Relaxed structures: CuAlO2

In CuAlO2, one Cu atom in 8 was replaced by Li, P or Bi. All runs used one cell of 32 atoms, in which the atoms and the lattice relaxed.

CuAlO2 (P63/mmc), relaxed in r2SCAN+D3(BJ)-ATM:
{"group": "P6_3/mmc", "cell": {"a": 2.836, "c": 11.28}, "sites": [["Al", "2a", 0, 0, 0], ["Cu", "2d", "1/3", "2/3", 0.75], ["O", "4f", "1/3", "2/3", 0.5854]]}

Li substituting for Cu in CuAlO2 (P63/mmc), 1 in 8, relaxed in r2SCAN:
{"group": "P-6m2", "cell": {"a": 5.699, "c": 11.256}, "sites": [["Al", "2h", "1/3", "2/3", 0.2503], ["Al", "6n", 0.3302, 0.1651, 0.249], ["Cu", "1f", "2/3", "1/3", 0.5], ["Cu", "3j", 0.0008, 0.5004, 0], ["Cu", "3k", 0.1675, 0.335, 0.5], ["Li", "1a", 0, 0, 0], ["O", "2g", 0, 0, 0.1641], ["O", "2i", "2/3", "1/3", 0.3339], ["O", "6n", 0.0007, 0.5004, 0.1632], ["O", "6n", 0.1675, 0.3349, 0.335]]}

Li substituting for Cu in CuAlO2 (P63/mmc), 1 in 8, relaxed in PBEsol:
{"group": "P-6m2", "cell": {"a": 5.71, "c": 11.235}, "sites": [["Al", "2h", "1/3", "2/3", 0.2504], ["Al", "6n", 0.33, 0.165, 0.2492], ["Cu", "1f", "2/3", "1/3", 0.5], ["Cu", "3j", 0.0009, 0.5004, 0], ["Cu", "3k", 0.1677, 0.3354, 0.5], ["Li", "1a", 0, 0, 0], ["O", "2g", 0, 0, 0.1641], ["O", "2i", "2/3", "1/3", 0.3343], ["O", "6n", 0.0007, 0.5004, 0.1628], ["O", "6n", 0.1676, 0.3352, 0.3355]]}

Li substituting for Cu in CuAlO2 (P63/mmc), 1 in 8, relaxed in r2SCAN+D3(BJ)-ATM:
{"group": "P-6m2", "cell": {"a": 5.682, "c": 11.24}, "sites": [["Al", "2h", "1/3", "2/3", 0.2503], ["Al", "6n", 0.3302, 0.1651, 0.2489], ["Cu", "1f", "2/3", "1/3", 0.5], ["Cu", "3j", 0.0008, 0.5004, 0], ["Cu", "3k", 0.1674, 0.3348, 0.5], ["Li", "1a", 0, 0, 0], ["O", "2g", 0, 0, 0.1638], ["O", "2i", "2/3", "1/3", 0.334], ["O", "6n", 0.0007, 0.5004, 0.1631], ["O", "6n", 0.1674, 0.3349, 0.335]]}

P substituting for Cu in CuAlO2 (P63/mmc), 1 in 8, spin-polarized, relaxed in r2SCAN:
{"group": "P-6m2", "cell": {"a": 5.66, "c": 11.407}, "sites": [["Al", "2h", "1/3", "2/3", 0.2507], ["Al", "6n", 0.3346, 0.1673, 0.2525], ["Cu", "1f", "2/3", "1/3", 0.5], ["Cu", "3j", 0.5004, 0.0007, 0], ["Cu", "3k", 0.1674, 0.3349, 0.5], ["O", "2g", 0, 0, 0.1694], ["O", "2i", "2/3", "1/3", 0.3369], ["O", "6n", 0.167, 0.3341, 0.3368], ["O", "6n", 0.5003, 0.0007, 0.1664], ["P", "1a", 0, 0, 0]]}

P substituting for Cu in CuAlO2 (P63/mmc), 1 in 8, spin-polarized, relaxed in PBEsol:
{"group": "P-6m2", "cell": {"a": 5.667, "c": 11.382}, "sites": [["Al", "2h", "1/3", "2/3", 0.2505], ["Al", "6n", 0.3346, 0.1673, 0.2526], ["Cu", "1f", "2/3", "1/3", 0.5], ["Cu", "3j", 0.5004, 0.0009, 0], ["Cu", "3k", 0.1675, 0.335, 0.5], ["O", "2g", 0, 0, 0.169], ["O", "2i", "2/3", "1/3", 0.3374], ["O", "6n", 0.1671, 0.3342, 0.3372], ["O", "6n", 0.5004, 0.0007, 0.1659], ["P", "1a", 0, 0, 0]]}

P substituting for Cu in CuAlO2 (P63/mmc), 1 in 8, spin-polarized, relaxed in r2SCAN+D3(BJ)-ATM:
{"group": "P-6m2", "cell": {"a": 5.642, "c": 11.39}, "sites": [["Al", "2h", "1/3", "2/3", 0.2507], ["Al", "6n", 0.3346, 0.1673, 0.2524], ["Cu", "1f", "2/3", "1/3", 0.5], ["Cu", "3j", 0.5003, 0.0007, 0], ["Cu", "3k", 0.1674, 0.3348, 0.5], ["O", "2g", 0, 0, 0.1692], ["O", "2i", "2/3", "1/3", 0.337], ["O", "6n", 0.167, 0.334, 0.3368], ["O", "6n", 0.5003, 0.0007, 0.1663], ["P", "1a", 0, 0, 0]]}

Bi substituting for Cu in CuAlO2 (P63/mmc), 1 in 8, relaxed in r2SCAN:
{"group": "P-6m2", "cell": {"a": 5.694, "c": 11.657}, "sites": [["Al", "2h", "1/3", "2/3", 0.2528], ["Al", "6n", 0.3352, 0.1676, 0.2595], ["Bi", "1a", 0, 0, 0], ["Cu", "1f", "2/3", "1/3", 0.5], ["Cu", "3j", 0.5015, 0.003, 0], ["Cu", "3k", 0.1713, 0.3427, 0.5], ["O", "2g", 0, 0, 0.1882], ["O", "2i", "2/3", "1/3", 0.3397], ["O", "6n", 0.17, 0.34, 0.3406], ["O", "6n", 0.5008, 0.0015, 0.1701]]}

Bi substituting for Cu in CuAlO2 (P63/mmc), 1 in 8, relaxed in PBEsol:
{"group": "P-6m2", "cell": {"a": 5.702, "c": 11.629}, "sites": [["Al", "2h", "1/3", "2/3", 0.2523], ["Al", "6n", 0.3353, 0.1677, 0.2596], ["Bi", "1a", 0, 0, 0], ["Cu", "1f", "2/3", "1/3", 0.5], ["Cu", "3j", 0.5017, 0.0033, 0], ["Cu", "3k", 0.1718, 0.3435, 0.5], ["O", "2g", 0, 0, 0.1883], ["O", "2i", "2/3", "1/3", 0.3402], ["O", "6n", 0.1702, 0.3404, 0.341], ["O", "6n", 0.5009, 0.0018, 0.1694]]}

Bi substituting for Cu in CuAlO2 (P63/mmc), 1 in 8, relaxed in r2SCAN+D3(BJ)-ATM:
{"group": "P-6m2", "cell": {"a": 5.677, "c": 11.639}, "sites": [["Al", "2h", "1/3", "2/3", 0.2527], ["Al", "6n", 0.3352, 0.1676, 0.2595], ["Bi", "1a", 0, 0, 0], ["Cu", "1f", "2/3", "1/3", 0.5], ["Cu", "3j", 0.5015, 0.0029, 0], ["Cu", "3k", 0.1712, 0.3424, 0.5], ["O", "2g", 0, 0, 0.188], ["O", "2i", "2/3", "1/3", 0.3398], ["O", "6n", 0.17, 0.34, 0.3407], ["O", "6n", 0.5008, 0.0016, 0.17]]}
